Relaxed structures: Co2Pt3Ni

The amount of Au in Co2Pt3Ni was varied, by putting it in place of one Ni atom in cells of 48 and 24 atoms. In each cell the atoms and the lattice relaxed.

Au substituting for Ni in Co2Pt3Ni (P4/mmm), 12.5% Au, spin-polarized, relaxed in PBEsol:
{"group": "I4mm", "cell": {"a": 5.354, "c": 43.775}, "sites": [["Au", "2a", 0, 0, 0.0831], ["Co", "2a", 0, 0, 0.1672], ["Co", "2a", 0, 0, 0.2508], ["Co", "2a", 0, 0, 0.3341], ["Co", "2a", 0, 0, 0.4984], ["Co", "2a", 0, 0, 0.6675], ["Co", "2a", 0, 0, 0.7508], ["Co", "2a", 0, 0, 0.8341], ["Co", "2a", 0, 0, 0.9987], ["Co", "4b", 0, 0.5, 0.1674], ["Co", "4b", 0, 0.5, 0.2508], ["Co", "4b", 0, 0.5, 0.334], ["Co", "4b", 0, 0.5, 0.4985], ["Ni", "2a", 0, 0, 0.4161], ["Ni", "2a", 0, 0, 0.5831], ["Ni", "2a", 0, 0, 0.9161], ["Ni", "4b", 0, 0.5, 0.0831], ["Ni", "4b", 0, 0.5, 0.4161], ["Pt", "8c", 0.2467, 0.2467, 0.5392], ["Pt", "8c", 0.2468, 0.2468, 0.6271], ["Pt", "8c", 0.2498, 0.2498, 0.9575], ["Pt", "8c", 0.2499, 0.2499, 0.2094], ["Pt", "8c", 0.25, 0.25, 0.3746], ["Pt", "8c", 0.25, 0.25, 0.7922]]}

Au substituting for Ni in Co2Pt3Ni (P4/mmm), 25% Au, spin-polarized, relaxed in PBEsol:
24
Lattice="-2.6718 2.6718 0 -2.6718 -2.6718 0 2.6718 0 22.1697" pbc="T T T"
Pt -1.336 -1.336 1.651
Pt -1.336 1.336 1.651
Ni -2.672 0 3.685
Au 0 0 3.685
Pt -1.336 -1.336 5.72
Pt -1.336 1.336 5.72
Co -2.672 0 7.491
Co 0 0 7.483
Pt -1.336 -1.336 9.331
Pt -1.336 1.336 9.331
Co -2.672 0 11.152
Co 0 0 11.153
Pt -1.336 -1.336 12.973
Pt -1.336 1.336 12.973
Co -2.672 0 14.811
Co 0 0 14.812
Pt -1.336 -1.336 16.595
Pt -1.336 1.336 16.595
Ni -2.672 0 18.417
Ni 0 0 18.418
Pt -1.336 -1.336 20.239
Pt -1.336 1.336 20.239
Co -2.672 0 22.045
Co 0 0 22.037
